Relaxed structures: Cu2SnTe3

In Cu2SnTe3, one Cu atom in 10 was replaced by Hg or Pb. All runs used one cell of 30 atoms, in which the atoms and the lattice relaxed.

Hg substituting for Cu in Cu2SnTe3 (Imm2), 1 in 10, relaxed in r2SCAN:
30
Lattice="-6.6586 6.5314 -3.0602 -6.6602 -6.5317 -3.0572 -8.8777 -0.0025 6.1143" pbc="T T T"
Te -15.574 0.001 -4.439
Te -11.059 -0.035 -4.418
Cu -11.073 -2.242 -3.055
Cu -11.058 2.202 -3.115
Cu -6.671 2.188 -2.998
Te -13.323 2.186 -1.86
Te -8.873 -2.356 -1.719
Te -4.482 -2.364 -1.728
Te -13.283 -2.347 -1.725
Te -8.9 2.338 -1.706
Te -4.433 2.358 -1.717
Sn -8.922 -0.01 -0.182
Sn -4.422 -0.006 -0.211
Sn -13.319 -0.044 -0.137
Sn -17.727 0.072 -0.12
Cu -8.792 4.317 -0.054
Cu -13.318 -4.251 0.015
Cu -8.932 -4.313 -0.042
Hg -13.32 4.218 0.115
Te -11.104 -4.156 1.33
Te -15.52 -4.184 1.355
Te -15.767 4.183 1.485
Te -10.867 4.191 1.482
Te -6.662 0.157 1.58
Te -15.529 0.009 1.716
Te -11.1 0.023 1.698
Cu -15.555 -2.222 3.04
Cu -11.19 -2.201 3.008
Cu -11.079 2.195 3.113
Sn -8.873 0.051 6.024

Hg substituting for Cu in Cu2SnTe3 (Imm2), 1 in 10, relaxed in PBEsol (doubtful: it relaxed to a cell whose proportions differ from the given one's by over 8%):
30
Lattice="-6.5685 6.4873 -3.0396 -6.57 -6.4876 -3.037 -8.7576 -0.0022 6.0737" pbc="T T T"
Te -15.355 0 -4.377
Te -10.911 -0.039 -4.35
Cu -10.906 2.186 -3.097
Cu -10.926 -2.229 -3.032
Cu -6.577 2.169 -2.978
Te -13.141 2.188 -1.864
Te -13.105 -2.35 -1.72
Te -8.753 -2.364 -1.718
Te -4.424 -2.377 -1.73
Te -8.778 2.346 -1.705
Te -4.373 2.365 -1.711
Sn -8.809 -0.009 -0.187
Sn -4.352 -0.011 -0.22
Sn -13.145 -0.04 -0.137
Sn -17.49 0.066 -0.129
Cu -8.673 4.288 -0.056
Cu -8.811 -4.285 -0.045
Cu -13.139 -4.214 0.022
Hg -13.138 4.219 0.078
Te -15.317 -4.134 1.337
Te -10.952 -4.103 1.314
Te -15.553 4.128 1.471
Te -10.717 4.136 1.462
Te -6.569 0.178 1.594
Te -15.323 0.006 1.742
Te -10.955 0.017 1.724
Cu -15.348 -2.209 3.016
Cu -11.033 -2.189 2.994
Cu -10.936 2.177 3.087
Sn -8.746 0.046 5.974
